Relaxed structures: Ba2La2CoTe2O12

One point defect at a time was put into Ba2La2CoTe2O12: O vacancy (next to 1 Te); Co-on-La antisite; F interstitial. The perfect cell has 38 atoms. Its lattice was held, and the atoms relaxed.

Ba2La2CoTe2O12 (R-3), spin-polarized, relaxed in r2SCAN:
{"group": "R-3", "cell": {"a": 5.713, "c": 27.727}, "sites": [["Ba", "6c", 0, 0, 0.1365], ["Co", "3a", 0, 0, 0], ["La", "6c", 0, 0, 0.2894], ["O", "18f", 0.0038, 0.5413, 0.1154], ["O", "18f", 0.0275, 0.5753, 0.2958], ["Te", "6c", 0, 0, 0.4148]]}

A neutral O vacancy (next to 1 Te) in Ba2La2CoTe2O12 (R-3), 38-atom cell, spin-polarized, relaxed in r2SCAN:
37
Lattice="-2.8567 -4.9479 0 5.7133 0 0 -2.8567 -1.6493 18.4843" pbc="T T T"
O 3.222 -3.144 1.022
O 1.384 -1.189 0.988
O 3.989 -0.573 0.986
La 0.008 -3.272 1.208
Te 2.861 -1.623 2.23
O -0.227 -4.933 3.158
O 1.559 -2.625 3.175
O -1.324 -2.225 3.175
Ba -2.86 -4.91 3.828
Ba -0.013 -3.257 5.515
O 3.047 -3.238 6.018
O 1.308 -0.978 6.075
O 4.131 -0.594 6.06
Te 2.84 -1.627 6.992
La -2.869 -4.91 8.104
O 1.7 -2.706 8.21
O -1.372 -2.119 8.172
O -0.346 -5.095 8.253
Co -0.032 -3.274 9.335
O 0.27 -1.35 10.213
O -1.65 -3.8 10.443
La 2.88 -1.61 10.398
O 1.272 -4.369 10.469
Te -2.858 -5.057 11.696
O -1.376 -1.364 12.416
O 1.569 -1.12 12.441
Ba 0.032 -3.438 12.925
Ba 2.883 -1.639 14.759
O 1.379 -4.319 15.197
O -1.537 -3.973 15.179
O 0.23 -1.645 15.283
Te -2.832 -4.937 16.184
La 0.02 -3.271 17.238
O -3.174 -3.38 17.348
O -3.982 -5.956 17.416
O -1.342 -5.363 17.4
Co 0.013 -6.57 18.474

A neutral O vacancy (next to 1 Te) in Ba2La2CoTe2O12 (R-3), 38-atom cell, spin-polarized, relaxed in PBEsol:
37
Lattice="-2.8428 -4.9239 0 5.6856 0 0 -2.8428 -1.6413 18.3179" pbc="T T T"
O 3.23 -3.145 1.004
O 1.357 -1.194 0.966
O 3.97 -0.543 0.963
La 0.009 -3.256 1.183
Te 2.848 -1.614 2.223
O -0.235 -4.887 3.147
O 1.538 -2.631 3.163
O -1.293 -2.215 3.163
Ba -2.844 -4.886 3.776
Ba -0.011 -3.244 5.463
O 3.045 -3.246 5.951
O 1.28 -0.972 6.005
O 4.126 -0.575 6.003
Te 2.823 -1.624 6.921
La -2.858 -4.892 8.029
O 1.677 -2.724 8.144
O -1.345 -2.108 8.121
O -0.372 -5.068 8.203
Co -0.039 -3.263 9.265
O 0.284 -1.35 10.108
La 2.863 -1.598 10.3
O 1.245 -4.335 10.372
O -1.625 -3.756 10.363
Te -2.84 -5.044 11.613
O -1.389 -1.367 12.319
O 1.575 -1.136 12.35
Ba 0.033 -3.416 12.807
Ba 2.869 -1.623 14.652
O 1.354 -4.288 15.032
O -1.518 -3.935 15.008
O 0.235 -1.655 15.124
Te -2.817 -4.909 16.018
La 0.022 -3.248 17.089
O -1.308 -5.323 17.242
O -3.178 -3.34 17.191
O -3.964 -5.949 17.264
Co 0.014 -6.535 18.308

A neutral Co-on-La antisite in Ba2La2CoTe2O12 (R-3), 38-atom cell, spin-polarized, relaxed in r2SCAN:
38
Lattice="-2.8567 -4.9479 0 5.7133 0 0 -2.8567 -1.6493 18.4843" pbc="T T T"
Co -2.857 -4.948 0.017
O 3.208 -3.155 0.991
O 1.377 -1.201 0.991
O 3.985 -0.592 0.991
La 0 -3.299 1.238
Te 2.857 -1.649 2.237
O -0.232 -4.964 3.157
O 1.558 -2.667 3.157
O -1.326 -2.265 3.157
Ba -2.857 -4.948 3.874
Ba 0 -3.299 5.579
O 3.076 -3.264 6.026
O 1.349 -1.032 6.026
O 4.145 -0.652 6.026
Te 2.857 -1.649 7.035
La -2.857 -4.948 7.957
O -0.366 -4.974 8.093
O 1.634 -2.778 8.093
O -1.268 -2.144 8.093
Co 0 -3.299 9.246
O 1.244 -4.671 10.285
O -1.81 -3.69 10.285
O 0.566 -1.536 10.285
Te -2.857 -4.948 11.344
Co 2.857 -1.649 11.305
O -4.146 -5.998 12.412
O -1.302 -5.54 12.412
O -3.121 -3.306 12.412
Ba 0 -3.299 12.992
Ba 2.857 -1.649 14.812
O 1.339 -4.318 15.253
O -1.552 -3.948 15.253
O 0.213 -1.629 15.253
Te -2.857 -4.948 16.203
La 0 -3.299 17.266
O -4.015 -6.003 17.401
O -1.363 -5.423 17.401
O -3.191 -3.417 17.401

A neutral Co-on-La antisite in Ba2La2CoTe2O12 (R-3), 38-atom cell, spin-polarized, relaxed in PBEsol:
38
Lattice="-2.8428 -4.9239 0 5.6856 0 0 -2.8428 -1.6413 18.3179" pbc="T T T"
Co -2.843 -4.924 0.009
O 3.211 -3.158 0.974
O 1.346 -1.202 0.974
O 3.972 -0.564 0.974
La 0 -3.283 1.214
Te 2.843 -1.641 2.232
O -0.24 -4.919 3.144
O 1.537 -2.672 3.144
O -1.297 -2.257 3.144
Ba -2.843 -4.924 3.832
Ba 0 -3.283 5.55
O 3.066 -3.268 5.959
O 1.322 -1.021 5.959
O 4.14 -0.634 5.959
Te 2.843 -1.641 6.962
La -2.843 -4.924 7.9
O -0.382 -4.916 8.013
O 1.606 -2.797 8.013
O -1.224 -2.135 8.013
Co 0 -3.283 9.174
O 1.214 -4.632 10.183
O -1.776 -3.659 10.183
O 0.562 -1.556 10.183
Co 2.843 -1.641 11.23
Te -2.843 -4.924 11.256
O -4.143 -5.969 12.331
O -1.287 -5.527 12.331
O -3.098 -3.275 12.331
Ba 0 -3.283 12.83
Ba 2.843 -1.641 14.651
O 1.308 -4.294 15.104
O -1.53 -3.91 15.104
O 0.222 -1.644 15.104
Te -2.843 -4.924 16.041
La 0 -3.283 17.103
O -3.998 -6 17.257
O -1.333 -5.387 17.257
O -3.197 -3.385 17.257

A neutral F interstitial in Ba2La2CoTe2O12 (R-3), 38-atom cell, spin-polarized, relaxed in r2SCAN:
39
Lattice="-2.8567 -4.9479 0 5.7133 0 0 -2.8567 -1.6493 18.4843" pbc="T T T"
Co 0.044 -0.068 0.052
O 3.231 -3.248 1.112
O 1.409 -1.261 1.06
O 4.042 -0.68 1.063
La 0.035 -3.357 1.259
Te 2.884 -1.7 2.292
O -0.187 -4.992 3.179
O 1.571 -2.683 3.234
O -1.316 -2.311 3.244
Ba -2.843 -4.973 3.783
Ba -0.023 -3.312 5.449
O 1.512 -0.765 5.852
O 4.222 -0.765 6.046
O 2.936 -3.277 6.107
Te 2.79 -1.61 6.977
O 0.962 -2.316 7.694
La -2.844 -5.098 7.891
O -0.326 -4.974 8.186
O -1.612 -2.101 8.325
F 2.184 -3.339 9.243
Co 0.143 -3.359 9.307
O 0.293 -1.48 10.277
O -1.458 -3.95 10.572
La 2.999 -1.701 10.719
O 1.143 -4.523 10.822
Te -2.769 -5.028 11.644
O -1.293 -5.78 12.572
O -2.922 -3.43 12.644
O -1.136 -1.156 12.634
Ba 0.078 -3.436 13.118
Ba 2.927 -1.755 14.802
O 1.395 -4.419 15.362
O -1.482 -4.045 15.368
O 0.289 -1.73 15.403
Te -2.798 -5.031 16.3
La 0.055 -3.376 17.325
O -3.951 -6.06 17.528
O -1.325 -5.469 17.541
O -3.144 -3.488 17.488

A neutral F interstitial in Ba2La2CoTe2O12 (R-3), 38-atom cell, spin-polarized, relaxed in PBEsol:
39
Lattice="-2.8428 -4.9239 0 5.6856 0 0 -2.8428 -1.6413 18.3179" pbc="T T T"
Co 0.039 -0.067 0.05
O 1.372 -1.262 1.04
O 4.02 -0.654 1.039
O 3.228 -3.253 1.085
La 0.03 -3.345 1.245
Te 2.865 -1.697 2.284
O -0.198 -4.953 3.16
O 1.545 -2.697 3.211
O -1.289 -2.311 3.218
Ba -2.835 -4.96 3.767
Ba -0.032 -3.321 5.42
O 1.489 -0.778 5.774
O 2.943 -3.3 6.027
O 4.205 -0.766 5.966
Te 2.773 -1.629 6.911
O 0.955 -2.347 7.613
La -2.831 -5.106 7.809
O -0.357 -4.975 8.132
O -1.567 -2.091 8.261
Co 0.145 -3.35 9.234
F 2.22 -3.35 9.154
O 0.34 -1.438 10.161
O -1.412 -3.857 10.528
La 2.976 -1.675 10.609
O 1.117 -4.478 10.734
Te -2.752 -4.979 11.547
O -1.274 -5.74 12.488
O -1.144 -1.15 12.527
O -2.927 -3.375 12.557
Ba 0.07 -3.401 12.971
Ba 2.909 -1.735 14.649
O 1.36 -4.387 15.218
O -1.465 -4 15.222
O 0.292 -1.736 15.252
Te -2.788 -5.001 16.138
La 0.051 -3.355 17.17
O -3.15 -3.45 17.345
O -3.939 -6.052 17.384
O -1.298 -5.435 17.393
